Relaxed structures: ZnO

A uniaxial stress strained ZnO along [1-100]. Positive strain is tensile. The atoms and the rest of the lattice relaxed, so that the only stress is the imposed one.

ZnO (P63mc), -2% uniaxial strain along [1-100], relaxed in LDA:
{"group": "Cmc2_1", "cell": {"a": 3.218, "b": 5.409, "c": 5.179}, "sites": [["O", "4a", 0, 0.3298, 0.378], ["Zn", "4a", 0, 0.3315, 0.0023]]}

ZnO (P63mc), -1% uniaxial strain along [1-100], relaxed in LDA:
{"group": "Cmc2_1", "cell": {"a": 3.202, "b": 5.465, "c": 5.166}, "sites": [["O", "4a", 0, 0.3316, 0.3787], ["Zn", "4a", 0, 0.3324, 0.0016]]}

ZnO (P63mc), +1% uniaxial strain along [1-100], relaxed in LDA:
{"group": "Cmc2_1", "cell": {"a": 3.172, "b": 5.575, "c": 5.138}, "sites": [["O", "4a", 0, 0.3349, 0.8801], ["Zn", "4a", 0, 0.3342, 0.5002]]}

ZnO (P63mc), +2% uniaxial strain along [1-100], relaxed in LDA:
{"group": "Cmc2_1", "cell": {"a": 3.157, "b": 5.63, "c": 5.123}, "sites": [["O", "4a", 0, 0.3364, 0.8809], ["Zn", "4a", 0, 0.3351, 0.4994]]}

ZnO (P63mc), +2% uniaxial strain along [1-100], other dimensions held, relaxed in LDA:
{"group": "Cmc2_1", "cell": {"a": 3.187, "b": 5.63, "c": 5.153}, "sites": [["O", "4a", 0, 0.3353, 0.8806], ["Zn", "4a", 0, 0.3346, 0.4997]]}
